Relaxed structures: LiPd7

One point defect at a time was put into LiPd7: Li vacancy; Pd vacancy (next to 12 Pd); Pd vacancy (next to 2 Li and 10 Pd). The perfect cell has 32 atoms. Its lattice was held, and the atoms relaxed.

A neutral Li vacancy in LiPd7 (Fm-3m), 32-atom cell, relaxed in r2SCAN (VASP):
{"group": "Pm-3m", "cell": {"a": 7.766}, "sites": [["Li", "3c", 0, 0.5, 0.5], ["Pd", "1b", 0.5, 0.5, 0.5], ["Pd", "3d", 0, 0, 0.5], ["Pd", "12i", 0, 0.248, 0.248], ["Pd", "12j", 0.2496, 0.2496, 0.5]]}

A neutral Li vacancy in LiPd7 (Fm-3m), 32-atom cell, relaxed in PBEsol (Quantum ESPRESSO):
{"group": "Pm-3m", "cell": {"a": 7.706}, "sites": [["Li", "3c", 0, 0.5, 0.5], ["Pd", "1b", 0.5, 0.5, 0.5], ["Pd", "3d", 0, 0, 0.5], ["Pd", "12i", 0, 0.248, 0.248], ["Pd", "12j", 0.2495, 0.2495, 0.5]]}

A neutral Pd vacancy (next to 12 Pd) in LiPd7 (Fm-3m), 32-atom cell, relaxed in r2SCAN (VASP):
{"group": "Pm-3m", "cell": {"a": 7.766}, "sites": [["Li", "1a", 0, 0, 0], ["Li", "3c", 0, 0.5, 0.5], ["Pd", "3d", 0, 0, 0.5], ["Pd", "12i", 0, 0.2516, 0.2516], ["Pd", "12j", 0.2546, 0.2546, 0.5]]}

A neutral Pd vacancy (next to 12 Pd) in LiPd7 (Fm-3m), 32-atom cell, relaxed in PBEsol (Quantum ESPRESSO):
{"group": "Pm-3m", "cell": {"a": 7.706}, "sites": [["Li", "1a", 0, 0, 0], ["Li", "3c", 0, 0.5, 0.5], ["Pd", "3d", 0, 0, 0.5], ["Pd", "12i", 0, 0.2515, 0.2515], ["Pd", "12j", 0.2543, 0.2543, 0.5]]}

A neutral Pd vacancy (next to 2 Li and 10 Pd) in LiPd7 (Fm-3m), 32-atom cell, relaxed in r2SCAN (VASP):
{"group": "Cmmm", "cell": {"a": 10.982, "b": 10.982, "c": 7.766}, "sites": [["Li", "4g", 0.246, 0, 0], ["Li", "4j", 0, 0.2466, 0.5], ["Pd", "2b", 0, 0.5, 0], ["Pd", "2c", 0, 0.5, 0.5], ["Pd", "2d", 0, 0, 0.5], ["Pd", "4e", 0.25, 0.25, 0], ["Pd", "4f", 0.25, 0.25, 0.5], ["Pd", "4h", 0.2486, 0, 0.5], ["Pd", "4i", 0, 0.245, 0], ["Pd", "16r", 0.1232, 0.1226, 0.2464], ["Pd", "16r", 0.1255, 0.3741, 0.2492]]}

A neutral Pd vacancy (next to 2 Li and 10 Pd) in LiPd7 (Fm-3m), 32-atom cell, relaxed in PBEsol (Quantum ESPRESSO):
{"group": "Cmmm", "cell": {"a": 10.898, "b": 10.898, "c": 7.706}, "sites": [["Li", "4g", 0.2449, 0, 0], ["Li", "4j", 0, 0.249, 0.5], ["Pd", "2b", 0, 0.5, 0], ["Pd", "2c", 0, 0.5, 0.5], ["Pd", "2d", 0, 0, 0.5], ["Pd", "4e", 0.25, 0.25, 0], ["Pd", "4f", 0.25, 0.25, 0.5], ["Pd", "4h", 0.2489, 0, 0.5], ["Pd", "4i", 0, 0.2452, 0], ["Pd", "16r", 0.1232, 0.123, 0.2471], ["Pd", "16r", 0.1255, 0.3743, 0.249]]}
